Relaxed structures: Au6Ga

In Au6Ga, every Ga atom was replaced by Si or Cd. Each began in the structure of Au6Ga, and the atoms and the lattice relaxed within its symmetry.

Au6Ga (R-3), unstable to distortion according to a learned potential, relaxed in PBEsol:
{"group": "R-3", "cell": {"a": 11.931, "c": 2.882}, "sites": [["Au", "18f", 0.0389, 0.8097, 0.7356], ["Ga", "3a", 0, 0, 0]]}

Au6Ga (R-3), unstable to distortion according to a learned potential, relaxed in HSE06:
{"group": "R-3", "cell": {"a": 12.033, "c": 2.922}, "sites": [["Au", "18f", 0.0381, 0.8094, 0.7361], ["Ga", "3a", 0, 0, 0]]}

Au6Si (R-3), unstable to distortion according to a learned potential, relaxed in HSE06:
{"group": "R-3", "cell": {"a": 11.879, "c": 2.97}, "sites": [["Au", "18f", 0.0339, 0.8092, 0.7505], ["Si", "3a", 0, 0, 0]]}

Au6Cd (R-3), unstable to distortion according to a learned potential, relaxed in HSE06:
{"group": "R-3", "cell": {"a": 12.338, "c": 2.864}, "sites": [["Au", "18f", 0.0513, 0.8105, 0.6355], ["Cd", "3a", 0, 0, 0]]}

Au6Cd (R-3), held on the lattice of Au6Ga, relaxed in PBEsol:
{"group": "R-3", "cell": {"a": 11.931, "c": 2.881}, "sites": [["Au", "18f", 0.0501, 0.8104, 0.6491], ["Cd", "3a", 0, 0, 0]]}

Au6Cd (R-3), held on the lattice of Au6Ga, relaxed in HSE06:
{"group": "R-3", "cell": {"a": 12.033, "c": 2.922}, "sites": [["Au", "18f", 0.0502, 0.8103, 0.6485], ["Cd", "3a", 0, 0, 0]]}
